Relaxed structures: In3Se

Films of In3Se with (10-10) faces were cut to different thicknesses. Each has the bulk's composition, and bare surfaces. The in-plane lattice was held at the bulk's, and all atoms relaxed.

The (10-10) surface of In3Se (R-3m), 3.4 Å film, relaxed in r2SCAN:
12
Lattice="3.9814 0 0 0 23.4123 0 0 0 15.2678" pbc="T T F"
Se 1.991 17.861 5.438
In 0 19.497 6.149
In 1.991 13.494 6.938
In 1.991 10.37 7.067
In 1.991 1.917 7.379
Se 0 3.902 7.634
In 0 15.608 7.634
In 1.991 5.887 7.889
In 1.991 20.846 8.201
In 1.991 17.722 8.33
In 0 11.719 9.119
Se 1.991 13.355 9.83

The (10-10) surface of In3Se (R-3m), 3.4 Å film, relaxed in PBEsol:
12
Lattice="3.9111 0 0 0 23.4699 0 0 0 15.2678" pbc="T T F"
Se 1.956 17.61 5.695
In 0 19.399 6.096
In 1.956 13.478 6.696
In 1.956 10.425 7.23
In 1.956 1.906 7.647
Se 0 3.912 7.634
In 1.956 5.918 7.621
In 0 15.647 7.634
In 1.956 20.868 8.038
In 1.956 17.815 8.572
In 0 11.894 9.172
Se 1.956 13.683 9.573

The (10-10) surface of In3Se (R-3m), 4.5 Å film, relaxed in r2SCAN:
16
Lattice="3.9814 0 0 0 23.4123 0 0 0 16.4017" pbc="T T F"
In 1.991 2.089 6.301
Se 0 4.038 6.268
Se 1.991 19.959 6.537
In 1.991 8.672 6.642
In 1.991 12.152 7.246
In 1.991 5.828 7.602
In 0 15.576 7.843
In 0 21.035 8.005
In 1.991 17.986 8.396
In 1.991 0.032 8.559
In 0 9.78 8.8
In 0 3.456 9.156
In 0 6.936 9.76
Se 0 19.061 9.865
Se 1.991 11.57 10.133
In 0 13.519 10.101

The (10-10) surface of In3Se (R-3m), 4.5 Å film, relaxed in PBEsol:
16
Lattice="3.9111 0 0 0 23.4699 0 0 0 16.4017" pbc="T T F"
Se 0 4.159 6.17
In 1.956 2.205 6.498
Se 1.956 19.985 6.528
In 1.956 8.766 6.663
In 1.956 12.067 7.319
In 1.956 5.901 7.485
In 0 15.624 7.784
In 0 21.078 7.999
In 1.956 18.039 8.403
In 1.956 0.023 8.617
In 0 9.745 8.917
In 0 3.58 9.083
In 0 6.881 9.739
In 0 13.442 9.903
Se 0 19.131 9.874
Se 1.956 11.488 10.232

The (10-10) surface of In3Se (R-3m), 5.7 Å film, relaxed in r2SCAN:
20
Lattice="3.9814 0 0 0 23.4123 0 0 0 17.5356" pbc="T T F"
In 1.991 12.54 6.058
In 1.991 7.771 6.417
Se 1.991 19.339 6.669
In 0 10.276 6.935
Se 0 5.494 7.43
In 1.991 3.458 7.539
In 0 20.955 7.574
In 0 14.467 7.729
In 1.991 16.948 7.989
In 1.991 0 8.768
Se 1.991 11.706 8.768
In 1.991 6.464 9.546
In 0 8.945 9.806
In 0 2.457 9.962
In 1.991 19.954 9.997
Se 0 17.918 10.106
In 0 13.136 10.601
Se 1.991 4.073 10.866
In 1.991 15.642 11.119
In 1.991 10.873 11.478

The (10-10) surface of In3Se (R-3m), 5.7 Å film, relaxed in PBEsol:
20
Lattice="3.9111 0 0 0 23.4699 0 0 0 17.5356" pbc="T T F"
In 1.956 12.671 6.081
In 1.956 7.905 6.665
In 0 10.38 6.872
Se 1.956 19.623 6.869
Se 0 5.61 7.431
In 1.956 3.511 7.583
In 0 14.498 7.831
In 0 21.267 7.771
In 1.956 17.065 7.973
In 1.956 0 8.768
Se 1.956 11.735 8.768
In 1.956 6.404 9.563
In 0 8.972 9.705
In 0 2.203 9.765
In 1.956 19.959 9.953
Se 0 17.86 10.104
Se 1.956 3.847 10.667
In 0 13.09 10.664
In 1.956 15.565 10.87
In 1.956 10.798 11.455

The (10-10) surface of In3Se (R-3m), 6.8 Å film, relaxed in r2SCAN:
24
Lattice="3.9814 0 0 0 23.4123 0 0 0 18.6695" pbc="T T F"
In 1.991 2.599 5.986
In 1.991 5.703 5.965
In 0 8.149 7.604
Se 0 4.098 7.665
In 1.991 14.782 7.702
Se 1.991 19.168 7.682
In 1.991 0.216 7.844
Se 1.991 10.356 7.823
In 0 17.11 7.97
In 0 21.289 8.084
In 0 12.382 8.159
In 1.991 5.855 9.229
In 0 1.949 9.44
In 1.991 18.834 10.51
In 1.991 9.927 10.585
In 1.991 14.106 10.699
In 0 7.589 10.825
Se 0 20.86 10.847
Se 1.991 3.706 11.004
Se 0 12.049 10.988
In 0 16.435 10.968
In 1.991 23.068 11.065
In 0 2.101 12.705
In 0 5.205 12.683

The (10-10) surface of In3Se (R-3m), 6.8 Å film, relaxed in PBEsol:
24
Lattice="3.9111 0 0 0 23.4699 0 0 0 18.6695" pbc="T T F"
In 1.956 2.883 6.034
In 1.956 6.034 6.09
Se 1.956 19.348 7.517
In 1.956 0.282 7.627
Se 0 4.389 7.744
In 0 17.24 7.829
In 0 8.139 7.874
In 1.956 14.861 7.874
In 0 21.387 7.946
Se 1.956 10.27 7.957
In 0 12.387 8.332
In 0 1.988 9.203
In 1.956 5.835 9.466
In 1.956 18.907 10.337
In 1.956 9.907 10.723
Se 0 21.024 10.713
In 1.956 14.053 10.84
In 0 16.433 10.796
In 1.956 23.155 10.796
Se 1.956 3.435 10.926
In 0 7.541 11.043
Se 0 11.945 11.153
In 0 1.789 12.579
In 0 4.94 12.636
